NaAlMnO4 (P6222)

The starting structure is that of LiAlSiO4 (P6222), with Si replaced by Mn, and Li replaced by Na.

VASP relaxed the atoms and the lattice in PBE+U, with PBE PAW potentials (O, Na_pv, Al, Mn_pv), a 520 eV cutoff, Gaussian smearing of 0.05 eV, U = 3.9 eV on Mn d and 5×5×2 k-points along the computed cell's own vectors. r2SCAN was run once at that geometry, with no U, from the same starting spins. The spins are collinear and spin–orbit coupling is left out, so no moment has an orbital part. An atom's moment is the part within a sphere round it, so the atoms' moments needn't add up to the cell's. In a test, such moments on V to Ni lay typically 0.2 to 0.4 μB from measured ordered moments. In a test, a search of spin orders like the one below ended with antiparallel spins for three in four known antiferromagnets, and with parallel ones for seven in eight ferromagnets.

Computing times, on virtual CPUs of a shared Intel Xeon server
Method | k-points | Work | Runs | Total CPU time
PBE+U (VASP) | 5×5×2 | 1 cell of 21 atoms, relaxed | 6 | 67 min
r2SCAN (VASP) | 5×5×2 | 1 cell of 21 atoms, fixed geometry | 1 | 31 min
A total includes any relaxation, mostly from another method's geometry, and further runs for band edges, spin states, other properties or references, whose cells and meshes can differ.

A machine-learned potential finds that the relaxed structure, once disturbed, distorts and gains about 10 meV per atom or more. The PBE+U formation energy is against the pure elements, each relaxed by the same method but with no U on Mn. It includes the fitted corrections of Wang et al. (2021) that the Materials Project uses: −0.687 eV for each O and −1.668 eV for each Mn. In a test on known compounds, such values lay typically 0.05 eV per atom from measured enthalpies, and over 0.18 in one case of ten. It doesn't show whether the crystal is stable against other compounds.

Property | Method and value
Net spin moment of the 21-atom cell | PBE+U gives 9.00 μB, r2SCAN gives 9.00 μB
Formation energy | PBE+U gives −2.244 eV/atom
Volume | PBE+U gives 15.59 Å³ per atom

In PBE+U the state given has parallel spins, and a gap at the computed k-points. Its spins started with sizes of 5 μB on Mn. The crystal was first relaxed from a start with parallel spins, and one other pattern of signs was then tried at that geometry. The first state is the one given. The other had antiparallel spins that don't cancel, with a net moment of 3.00 μB for this cell, and lay 5 meV per atom of Mn above it. So small a difference leaves the true order open. The relaxation kept the symmetry of the atoms and their starting spins. Any distortions of under 0.02 Å were then averaged out.

The crystal is hexagonal, P6222 (No. 180), with a = 5.941 Å, c = 10.714 Å. These and the sites are of the conventional cell, and the computed one has 21 atoms.

Element | Site | Position | Spin moment in PBE+U (μB) | Spin moment in r2SCAN (μB)
O | 12k | 0.2185, 0.4174, 0.2443 | −0.03 | 0.01
Na | 3b | 0, 0, 0.1667 | 0.00 | 0.00
Al | 3c | 1/2, 0, 0 | 0.01 | 0.02
Mn | 3d | 0, 1/2, 0.1667 | 3.02 | 2.78